Relaxed structures: Pb2Sn2S3Te

A uniaxial stress strained Pb2Sn2S3Te along [100]. Positive strain is tensile. Indices refer to the conventional cell of the ordered crystal (Pmm2). The atoms and the rest of the lattice relaxed, so that the only stress is the imposed one.

Pb2Sn2S3Te (Pmm2), unstable to distortion according to a learned potential, relaxed in PBEsol (VASP):
{"group": "Pmm2", "cell": {"a": 4.212, "b": 5.989, "c": 8.497}, "sites": [["Pb", "1a", 0, 0, 0.1429], ["Pb", "1d", 0.5, 0.5, 0.3911], ["S", "1b", 0, 0.5, 0.1102], ["S", "1b", 0, 0.5, 0.6181], ["S", "1c", 0.5, 0, 0.3781], ["Sn", "1a", 0, 0, 0.6034], ["Sn", "1d", 0.5, 0.5, 0.8922], ["Te", "1c", 0.5, 0, 0.8641]]}

Pb2Sn2S3Te (Pmm2), unstable to distortion according to a learned potential, relaxed in BEEF-vdW (VASP):
{"group": "Pmm2", "cell": {"a": 4.31, "b": 6.159, "c": 8.893}, "sites": [["Pb", "1a", 0, 0, 0.1482], ["Pb", "1d", 0.5, 0.5, 0.3975], ["S", "1b", 0, 0.5, 0.1056], ["S", "1b", 0, 0.5, 0.6067], ["S", "1c", 0.5, 0, 0.369], ["Sn", "1a", 0, 0, 0.6094], ["Sn", "1d", 0.5, 0.5, 0.9038], ["Te", "1c", 0.5, 0, 0.8599]]}

Pb2Sn2S3Te (Pmm2), -1.2% uniaxial strain along [100], relaxed in r2SCAN (VASP):
{"group": "Pmm2", "cell": {"a": 4.2, "b": 6.074, "c": 8.787}, "sites": [["Pb", "1a", 0, 0, 0.145], ["Pb", "1d", 0.5, 0.5, 0.3963], ["S", "1b", 0, 0.5, 0.1036], ["S", "1b", 0, 0.5, 0.608], ["S", "1c", 0.5, 0, 0.3764], ["Sn", "1a", 0, 0, 0.6066], ["Sn", "1d", 0.5, 0.5, 0.9002], ["Te", "1c", 0.5, 0, 0.864]]}

Pb2Sn2S3Te (Pmm2), -1.2% uniaxial strain along [100], relaxed in PBEsol (VASP):
{"group": "Pmm2", "cell": {"a": 4.161, "b": 5.992, "c": 8.564}, "sites": [["Pb", "1a", 0, 0, 0.1428], ["Pb", "1d", 0.5, 0.5, 0.3912], ["S", "1b", 0, 0.5, 0.1099], ["S", "1b", 0, 0.5, 0.6178], ["S", "1c", 0.5, 0, 0.3781], ["Sn", "1a", 0, 0, 0.6038], ["Sn", "1d", 0.5, 0.5, 0.8922], ["Te", "1c", 0.5, 0, 0.8643]]}

Pb2Sn2S3Te (Pmm2), -1.2% uniaxial strain along [100], relaxed in BEEF-vdW (VASP):
{"group": "Pmm2", "cell": {"a": 4.258, "b": 6.164, "c": 8.974}, "sites": [["Pb", "1a", 0, 0, 0.149], ["Pb", "1d", 0.5, 0.5, 0.3974], ["S", "1b", 0, 0.5, 0.1053], ["S", "1b", 0, 0.5, 0.6062], ["S", "1c", 0.5, 0, 0.3683], ["Sn", "1a", 0, 0, 0.6106], ["Sn", "1d", 0.5, 0.5, 0.9038], ["Te", "1c", 0.5, 0, 0.8594]]}

Pb2Sn2S3Te (Pmm2), -2.4% uniaxial strain along [100], relaxed in r2SCAN (VASP):
{"group": "Pmm2", "cell": {"a": 4.149, "b": 6.077, "c": 8.854}, "sites": [["Pb", "1a", 0, 0, 0.1449], ["Pb", "1d", 0.5, 0.5, 0.3965], ["S", "1b", 0, 0.5, 0.1034], ["S", "1b", 0, 0.5, 0.6077], ["S", "1c", 0.5, 0, 0.3764], ["Sn", "1a", 0, 0, 0.6067], ["Sn", "1d", 0.5, 0.5, 0.9003], ["Te", "1c", 0.5, 0, 0.8641]]}

Pb2Sn2S3Te (Pmm2), -2.4% uniaxial strain along [100], relaxed in PBEsol (VASP):
{"group": "Pmm2", "cell": {"a": 4.11, "b": 5.994, "c": 8.631}, "sites": [["Pb", "1a", 0, 0, 0.1428], ["Pb", "1d", 0.5, 0.5, 0.3913], ["S", "1b", 0, 0.5, 0.1097], ["S", "1b", 0, 0.5, 0.6175], ["S", "1c", 0.5, 0, 0.3781], ["Sn", "1a", 0, 0, 0.6041], ["Sn", "1d", 0.5, 0.5, 0.8921], ["Te", "1c", 0.5, 0, 0.8644]]}

Pb2Sn2S3Te (Pmm2), -2.4% uniaxial strain along [100], relaxed in BEEF-vdW (VASP):
{"group": "Pmm2", "cell": {"a": 4.206, "b": 6.167, "c": 9.064}, "sites": [["Pb", "1a", 0, 0, 0.1501], ["Pb", "1d", 0.5, 0.5, 0.3979], ["S", "1b", 0, 0.5, 0.1046], ["S", "1b", 0, 0.5, 0.6057], ["S", "1c", 0.5, 0, 0.3671], ["Sn", "1a", 0, 0, 0.6119], ["Sn", "1d", 0.5, 0.5, 0.9042], ["Te", "1c", 0.5, 0, 0.8586]]}

Pb2Sn2S3Te (Pmm2), -3.6% uniaxial strain along [100], relaxed in r2SCAN (VASP):
{"group": "Pmm2", "cell": {"a": 4.098, "b": 6.077, "c": 8.953}, "sites": [["Pb", "1a", 0, 0, 0.1481], ["Pb", "1d", 0.5, 0.5, 0.3971], ["S", "1b", 0, 0.5, 0.1032], ["S", "1b", 0, 0.5, 0.6072], ["S", "1c", 0.5, 0, 0.3721], ["Sn", "1a", 0, 0, 0.6099], ["Sn", "1d", 0.5, 0.5, 0.9012], ["Te", "1c", 0.5, 0, 0.8613]]}

Pb2Sn2S3Te (Pmm2), -3.6% uniaxial strain along [100], relaxed in PBEsol (VASP):
{"group": "Pmm2", "cell": {"a": 4.06, "b": 5.996, "c": 8.705}, "sites": [["Pb", "1a", 0, 0, 0.1429], ["Pb", "1d", 0.5, 0.5, 0.3916], ["S", "1b", 0, 0.5, 0.1091], ["S", "1b", 0, 0.5, 0.617], ["S", "1c", 0.5, 0, 0.3781], ["Sn", "1a", 0, 0, 0.6045], ["Sn", "1d", 0.5, 0.5, 0.8924], ["Te", "1c", 0.5, 0, 0.8644]]}

Pb2Sn2S3Te (Pmm2), -3.6% uniaxial strain along [100], relaxed in BEEF-vdW (VASP):
{"group": "Pmm2", "cell": {"a": 4.154, "b": 6.17, "c": 9.15}, "sites": [["Pb", "1a", 0, 0, 0.1509], ["Pb", "1d", 0.5, 0.5, 0.3983], ["S", "1b", 0, 0.5, 0.1042], ["S", "1b", 0, 0.5, 0.6052], ["S", "1c", 0.5, 0, 0.3662], ["Sn", "1a", 0, 0, 0.6129], ["Sn", "1d", 0.5, 0.5, 0.9045], ["Te", "1c", 0.5, 0, 0.8578]]}

Pb2Sn2S3Te (Pmm2), -3.6% uniaxial strain along [100], other dimensions held, relaxed in r2SCAN (VASP):
{"group": "Pmm2", "cell": {"a": 4.098, "b": 6.068, "c": 8.718}, "sites": [["Pb", "1a", 0, 0, 0.1437], ["Pb", "1d", 0.5, 0.5, 0.3935], ["S", "1b", 0, 0.5, 0.1057], ["S", "1b", 0, 0.5, 0.6121], ["S", "1c", 0.5, 0, 0.3786], ["Sn", "1a", 0, 0, 0.6056], ["Sn", "1d", 0.5, 0.5, 0.8954], ["Te", "1c", 0.5, 0, 0.8654]]}

Pb2Sn2S3Te (Pmm2), -3.6% uniaxial strain along [100], other dimensions held, relaxed in PBEsol (VASP):
{"group": "Pmm2", "cell": {"a": 4.06, "b": 5.989, "c": 8.498}, "sites": [["Pb", "1a", 0, 0, 0.143], ["Pb", "1d", 0.5, 0.5, 0.3843], ["S", "1b", 0, 0.5, 0.1137], ["S", "1b", 0, 0.5, 0.6229], ["S", "1c", 0.5, 0, 0.3809], ["Sn", "1a", 0, 0, 0.6044], ["Sn", "1d", 0.5, 0.5, 0.8838], ["Te", "1c", 0.5, 0, 0.8669]]}

Pb2Sn2S3Te (Pmm2), -3.6% uniaxial strain along [100], other dimensions held, relaxed in BEEF-vdW (VASP):
{"group": "Pmm2", "cell": {"a": 4.154, "b": 6.158, "c": 8.901}, "sites": [["Pb", "1a", 0, 0, 0.1442], ["Pb", "1d", 0.5, 0.5, 0.395], ["S", "1b", 0, 0.5, 0.107], ["S", "1b", 0, 0.5, 0.6099], ["S", "1c", 0.5, 0, 0.3753], ["Sn", "1a", 0, 0, 0.6059], ["Sn", "1d", 0.5, 0.5, 0.8988], ["Te", "1c", 0.5, 0, 0.8638]]}
